Relaxed structures: Cd2HgSTe2

Films of Cd2HgSTe2 with (010) faces were cut to different thicknesses. Each has the bulk's composition, and bare surfaces. Indices refer to the conventional cell of the ordered crystal (Imm2). On the tetragonal axes of the simpler crystal in which Cd and Hg aren't told apart, (010) is of the type {100}. The in-plane lattice was held at the bulk's, and all atoms relaxed.

The (010) surface of Cd2HgSTe2 (Imm2), 4.5 Å film, relaxed in r2SCAN (VASP):
12
Lattice="18.8285 0 0 0 4.511 0 0 0 15.2322" pbc="T T F"
Te 1.46 0 5.803
Te 8.394 0 5.803
Cd 2.837 2.255 6.649
Hg 5.998 0 7.18
Cd 9.283 2.255 7.177
S 14.391 0 7.367
S 4.977 2.255 7.865
Cd 18.698 0 8.055
Hg 15.413 2.255 8.053
Cd 12.251 0 8.583
Te 10.874 2.255 9.429
Te 17.808 2.255 9.429

The (010) surface of Cd2HgSTe2 (Imm2), 4.5 Å film, relaxed in PBEsol (GPAW):
12
Lattice="18.6506 0 0 0 4.4554 0 0 0 15.2322" pbc="T T F"
Te 1.434 0 5.81
Te 8.33 0 5.818
Cd 2.802 2.228 6.644
Hg 5.942 0 7.17
Cd 9.214 2.228 7.177
S 14.241 0 7.38
S 4.916 2.228 7.852
Cd 18.54 0 8.055
Hg 15.268 2.228 8.062
Cd 12.127 0 8.588
Te 10.759 2.228 9.422
Te 17.655 2.228 9.414

The (010) surface of Cd2HgSTe2 (Imm2), 4.5 Å film, relaxed in LDA (CP2K):
12
Lattice="18.5619 0 0 0 4.4291 0 0 0 15.2322" pbc="T T F"
Te 1.441 0 5.817
Te 8.267 0 5.817
Cd 2.806 2.215 6.678
Hg 5.905 0 7.206
Cd 9.157 2.215 7.183
S 14.19 0 7.33
S 4.909 2.215 7.902
Cd 18.438 0 8.049
Hg 15.186 2.215 8.026
Cd 12.087 0 8.554
Te 10.722 2.215 9.415
Te 17.547 2.215 9.415

The (010) surface of Cd2HgSTe2 (Imm2), 6.7 Å film, relaxed in r2SCAN (VASP):
18
Lattice="18.8285 0 0 0 4.511 0 0 0 17.4643" pbc="T T F"
Te 7.599 0 6.144
Te 1.782 0 6.236
S 14.148 0 6.532
Cd 9.027 2.255 6.87
Cd 3.177 2.255 7.011
Hg 15.252 2.255 6.984
Cd 0.424 0 8.732
Hg 6.501 0 8.732
Cd 12.871 0 8.732
S 4.996 2.255 8.732
Te 11.108 2.255 8.732
Te 17.467 2.255 8.732
Cd 3.177 2.255 10.453
Hg 15.252 2.255 10.48
Cd 9.027 2.255 10.594
S 14.148 0 10.933
Te 1.782 0 11.228
Te 7.599 0 11.321

The (010) surface of Cd2HgSTe2 (Imm2), 6.7 Å film, relaxed in PBEsol (GPAW):
18
Lattice="18.6506 0 0 0 4.4554 0 0 0 17.4643" pbc="T T F"
Te 7.549 0 6.175
Te 1.751 0 6.263
S 14.002 0 6.545
Cd 8.957 2.228 6.91
Cd 3.126 2.228 7.048
Hg 15.11 2.228 7.01
Cd 0.416 0 8.732
Hg 6.424 0 8.732
Cd 12.752 0 8.732
S 4.946 2.228 8.732
Te 11.025 2.228 8.732
Te 17.315 2.228 8.732
Cd 3.126 2.228 10.416
Hg 15.11 2.228 10.454
Cd 8.957 2.228 10.555
S 14.002 0 10.919
Te 1.751 0 11.202
Te 7.549 0 11.29

The (010) surface of Cd2HgSTe2 (Imm2), 6.7 Å film, relaxed in LDA (CP2K):
18
Lattice="18.5619 0 0 0 4.4291 0 0 0 17.4643" pbc="T T F"
Te 7.482 0 6.175
Te 1.749 0 6.263
S 13.941 0 6.554
Cd 8.903 2.215 6.909
Hg 15.026 2.215 7.034
Cd 3.138 2.215 7.05
Cd 0.425 0 8.732
Hg 6.383 0 8.732
Cd 12.69 0 8.732
S 4.955 2.215 8.732
Te 10.967 2.215 8.732
Te 17.237 2.215 8.732
Cd 3.138 2.215 10.414
Hg 15.026 2.215 10.431
Cd 8.903 2.215 10.555
S 13.941 0 10.91
Te 1.749 0 11.201
Te 7.482 0 11.29

The (010) surface of Cd2HgSTe2 (Imm2), 8.9 Å film, relaxed in r2SCAN (VASP):
24
Lattice="18.8285 0 0 0 4.511 0 0 0 19.6965" pbc="T T F"
Te 2.131 0 6.179
Te 7.469 0 6.319
S 13.971 0 6.331
Hg 15.03 2.255 6.813
Cd 8.87 2.255 7.138
Cd 3.301 2.255 7.299
Cd 0.267 0 8.256
Te 17.361 2.255 8.397
Cd 12.743 0 8.548
Hg 6.419 0 8.9
Te 11.038 2.255 8.863
S 4.957 2.255 9.157
S 14.371 0 10.54
Te 1.624 0 10.834
Hg 15.833 2.255 10.796
Cd 3.329 2.255 11.148
Te 7.947 0 11.3
Cd 9.681 2.255 11.44
Cd 12.715 0 12.398
Cd 18.284 0 12.559
Hg 5.615 0 12.884
S 4.557 2.255 13.366
Te 16.883 2.255 13.378
Te 11.545 2.255 13.517

The (010) surface of Cd2HgSTe2 (Imm2), 8.9 Å film, relaxed in PBEsol (GPAW):
24
Lattice="18.6506 0 0 0 4.4554 0 0 0 19.6965" pbc="T T F"
Te 2.096 0 6.214
Te 7.434 0 6.354
S 13.824 0 6.373
Hg 14.896 2.228 6.862
Cd 8.812 2.228 7.179
Cd 3.244 2.228 7.335
Cd 0.258 0 8.275
Te 17.204 2.228 8.427
Cd 12.618 0 8.571
Hg 6.34 0 8.899
Te 10.944 2.228 8.897
S 4.908 2.228 9.152
S 14.234 0 10.544
Te 1.618 0 10.799
Hg 15.665 2.228 10.797
Cd 3.293 2.228 11.126
Te 7.879 0 11.269
Cd 9.583 2.228 11.421
Cd 12.569 0 12.361
Cd 18.137 0 12.517
Hg 5.571 0 12.835
S 4.498 2.228 13.323
Te 16.759 2.228 13.343
Te 11.421 2.228 13.483

The (010) surface of Cd2HgSTe2 (Imm2), 8.9 Å film, relaxed in LDA (CP2K):
24
Lattice="18.5619 0 0 0 4.4291 0 0 0 19.6965" pbc="T T F"
Te 2.106 0 6.221
Te 7.343 0 6.373
S 13.778 0 6.366
Hg 14.829 2.215 6.867
Cd 8.737 2.215 7.196
Cd 3.26 2.215 7.351
Cd 0.272 0 8.283
Te 17.129 2.215 8.428
Cd 12.56 0 8.549
Hg 6.288 0 8.931
Te 10.888 2.215 8.888
S 4.901 2.215 9.186
S 14.182 0 10.511
Te 1.607 0 10.809
Hg 15.569 2.215 10.766
Cd 3.279 2.215 11.148
Te 7.848 0 11.268
Cd 9.553 2.215 11.413
Cd 12.541 0 12.345
Cd 18.018 0 12.5
Hg 5.548 0 12.83
S 4.497 2.215 13.33
Te 16.624 2.215 13.324
Te 11.387 2.215 13.475
